Relaxed structures: Ag

The amount of Pt in Ag was varied, by putting it in place of one Ag atom (site 2 of 2) in cells of 36, 16 and 4 atoms. In each cell the atoms and the lattice relaxed.

Ag (P63/mmc), relaxed in revPBE (SIESTA):
{"group": "P6_3/mmc", "cell": {"a": 2.975, "c": 9.709}, "sites": [["Ag", "2a", 0, 0, 0], ["Ag", "2c", "1/3", "2/3", 0.25]]}

Pt substituting for Ag (site 2 of 2) in Ag (P63/mmc), 2.78% Pt, relaxed in r2SCAN (VASP):
{"group": "P-6m2", "cell": {"a": 8.654, "c": 9.565}, "sites": [["Ag", "1c", "1/3", "2/3", 0], ["Ag", "1e", "2/3", "1/3", 0], ["Ag", "3k", 0.111, 0.5555, 0.5], ["Ag", "3k", 0.111, 0.2221, 0.5], ["Ag", "3k", 0.4434, 0.2217, 0.5], ["Ag", "6l", 0.0003, 0.3322, 0], ["Ag", "6n", 0.2207, 0.1104, 0.248], ["Ag", "6n", 0.2225, 0.445, 0.2504], ["Ag", "6n", 0.5555, 0.111, 0.2498], ["Pt", "1a", 0, 0, 0]]}

Pt substituting for Ag (site 2 of 2) in Ag (P63/mmc), 2.78% Pt, relaxed in PBE (VASP):
{"group": "P-6m2", "cell": {"a": 8.738, "c": 9.656}, "sites": [["Ag", "1c", "1/3", "2/3", 0], ["Ag", "1e", "2/3", "1/3", 0], ["Ag", "3k", 0.111, 0.5555, 0.5], ["Ag", "3k", 0.111, 0.222, 0.5], ["Ag", "3k", 0.4433, 0.2217, 0.5], ["Ag", "6l", 0.0003, 0.3318, 0], ["Ag", "6n", 0.2205, 0.1102, 0.2477], ["Ag", "6n", 0.2225, 0.4449, 0.2503], ["Ag", "6n", 0.5555, 0.111, 0.2497], ["Pt", "1a", 0, 0, 0]]}

Pt substituting for Ag (site 2 of 2) in Ag (P63/mmc), 6.25% Pt, relaxed in r2SCAN (VASP):
{"group": "P-6m2", "cell": {"a": 5.8, "c": 9.435}, "sites": [["Ag", "1f", "2/3", "1/3", 0.5], ["Ag", "2h", "1/3", "2/3", 0.2517], ["Ag", "3j", 0.0013, 0.5007, 0], ["Ag", "3k", 0.1663, 0.3327, 0.5], ["Ag", "6n", 0.3317, 0.1659, 0.2482], ["Pt", "1a", 0, 0, 0]]}

Pt substituting for Ag (site 2 of 2) in Ag (P63/mmc), 6.25% Pt, relaxed in PBE (VASP):
{"group": "P-6m2", "cell": {"a": 5.854, "c": 9.526}, "sites": [["Ag", "1f", "2/3", "1/3", 0.5], ["Ag", "2h", "1/3", "2/3", 0.2517], ["Ag", "3j", 0.0014, 0.5007, 0], ["Ag", "3k", 0.1663, 0.3326, 0.5], ["Ag", "6n", 0.3314, 0.1657, 0.2479], ["Pt", "1a", 0, 0, 0]]}

Pt substituting for Ag (site 2 of 2) in Ag (P63/mmc), 25% Pt, relaxed in r2SCAN (VASP):
4
Lattice="2.8322 0 0 -1.4161 2.4527 0 0 0 9.5589" pbc="T T T"
Ag 0 0 0.028
Pt 0 1.635 2.39
Ag 0 0 4.752
Ag 1.416 0.818 7.169

Pt substituting for Ag (site 2 of 2) in Ag (P63/mmc), 25% Pt, relaxed in PBE (VASP):
4
Lattice="2.8562 0 0 -1.4281 2.4736 0 0 0 9.6357" pbc="T T T"
Ag 0 0 0.034
Pt 0 1.649 2.409
Ag 0 0 4.783
Ag 1.428 0.825 7.227

Pt substituting for Ag (site 2 of 2) in Ag (P63/mmc), 25% Pt, relaxed in LAK (VASP):
4
Lattice="2.9149 0 0 -1.4574 2.5244 0 0 0 9.8532" pbc="T T T"
Ag 0 0 0.053
Pt 0 1.683 2.463
Ag 0 0 4.873
Ag 1.457 0.841 7.39

Pt substituting for Ag (site 2 of 2) in Ag (P63/mmc), 25% Pt, relaxed in revPBE (SIESTA):
4
Lattice="2.8873 0 0 -1.4436 2.5004 0 0 0 9.7366" pbc="T T T"
Ag 0 0 0.042
Pt 0 1.667 2.434
Ag 0 0 4.826
Ag 1.444 0.833 7.302
